Relaxed structures: YScAu2Ge2

In YScAu2Ge2, one Au atom in 8 (7-fold site) was replaced by Ni or Ag. All runs used one cell of 24 atoms, in which the atoms and the lattice relaxed.

Ni substituting for Au (7-fold site) in YScAu2Ge2 (P3m1), 1 in 8, relaxed in r2SCAN:
24
Lattice="-4.332 0.001 -7.1649 4.332 0.001 -7.1649 4.332 -7.5057 0.0011" pbc="T T T"
Sc 4.332 -7.427 -10.789
Sc 2.233 -3.785 -10.807
Ge 0 -5.003 -9.368
Ge 4.332 -4.992 -9.423
Ge -2.173 -1.253 -9.356
Ge 2.173 -1.253 -9.356
Au 0 -2.485 -8.893
Au 2.187 -6.258 -8.777
Au 6.477 -6.258 -8.777
Au 4.332 -2.508 -8.72
Y 0 -7.477 -7.156
Y -2.115 -3.753 -7.177
Y 2.115 -3.753 -7.177
Y 0 -0.025 -7.09
Ge 4.332 -2.511 -5.652
Ge 2.04 -6.175 -5.538
Ge 6.624 -6.175 -5.538
Ge 0 -2.65 -5.507
Au 4.332 -5.03 -4.972
Au -2.153 -1.237 -4.967
Au 2.153 -1.237 -4.967
Ni 0 -5.005 -4.816
Sc 2.099 -3.786 -3.642
Sc 0 -0.007 -3.575

Ni substituting for Au (7-fold site) in YScAu2Ge2 (P3m1), 1 in 8, relaxed in PBEsol:
24
Lattice="-4.3155 0.0007 -7.0254 4.3155 0.0007 -7.0254 4.3155 -7.4809 0.0007" pbc="T T T"
Sc 4.316 -7.407 -10.577
Sc 2.218 -3.772 -10.593
Ge 0 -4.986 -9.175
Ge 4.316 -4.978 -9.234
Ge -2.164 -1.248 -9.165
Ge 2.164 -1.248 -9.165
Au 0 -2.479 -8.704
Au 2.177 -6.237 -8.598
Au 6.454 -6.237 -8.598
Au 4.316 -2.502 -8.565
Y 0 -7.46 -7.019
Y -2.114 -3.74 -7.037
Y 2.114 -3.74 -7.037
Y 0 -0.024 -6.957
Ge 4.316 -2.502 -5.535
Ge 2.034 -6.158 -5.435
Ge 6.597 -6.158 -5.435
Ge 0 -2.638 -5.407
Au 4.316 -5.012 -4.887
Au -2.144 -1.234 -4.878
Au 2.144 -1.234 -4.878
Ni 0 -4.988 -4.739
Sc 2.097 -3.772 -3.567
Sc 0 -0.002 -3.505

Ag substituting for Au (7-fold site) in YScAu2Ge2 (P3m1), 1 in 8, relaxed in r2SCAN:
24
Lattice="-4.3778 0.0006 -7.154 4.3778 0.0006 -7.154 4.3778 -7.5807 0.0007" pbc="T T T"
Sc 2.167 -3.792 -10.724
Sc 0 -0.007 -10.727
Ge 4.378 -5.066 -9.348
Ge 0 -5.05 -9.317
Ge -2.174 -1.259 -9.323
Ge 2.174 -1.259 -9.323
Au 4.378 -2.525 -8.885
Au 2.18 -6.313 -8.749
Au 6.576 -6.313 -8.749
Au 0 -2.536 -8.689
Y 4.378 -0.047 -7.156
Y 4.378 -7.565 -7.14
Y 2.242 -3.774 -7.147
Y 6.514 -3.774 -7.147
Ge 2.178 -6.315 -5.624
Ge 6.577 -6.315 -5.624
Ge 0 -2.532 -5.64
Ge 4.378 -2.522 -5.573
Ag 0 -5.049 -4.968
Au 4.378 -5.059 -4.93
Au -2.182 -1.262 -4.92
Au 2.182 -1.262 -4.92
Sc 4.378 -7.566 -3.589
Sc 2.211 -3.793 -3.57

Ag substituting for Au (7-fold site) in YScAu2Ge2 (P3m1), 1 in 8, relaxed in PBEsol:
24
Lattice="-4.3622 0.0002 -7.0047 4.3622 0.0002 -7.0047 4.3622 -7.555 0.0002" pbc="T T T"
Sc 2.168 -3.781 -10.504
Sc 0 -0.003 -10.506
Ge 0 -5.034 -9.111
Ge 4.362 -5.048 -9.142
Ge -2.169 -1.255 -9.116
Ge 2.169 -1.255 -9.116
Au 4.362 -2.519 -8.665
Au 2.175 -6.292 -8.561
Au 6.549 -6.292 -8.561
Au 0 -2.525 -8.527
Y 4.362 -7.547 -6.996
Y 2.22 -3.763 -7.003
Y 6.504 -3.763 -7.003
Y 4.362 -0.038 -7.01
Ge 2.172 -6.293 -5.504
Ge 6.552 -6.293 -5.504
Ge 0 -2.525 -5.509
Ge 4.362 -2.515 -5.466
Ag 0 -5.035 -4.879
Au 4.362 -5.041 -4.839
Au -2.177 -1.258 -4.833
Au 2.177 -1.258 -4.833
Sc 4.362 -7.545 -3.515
Sc 2.194 -3.781 -3.499
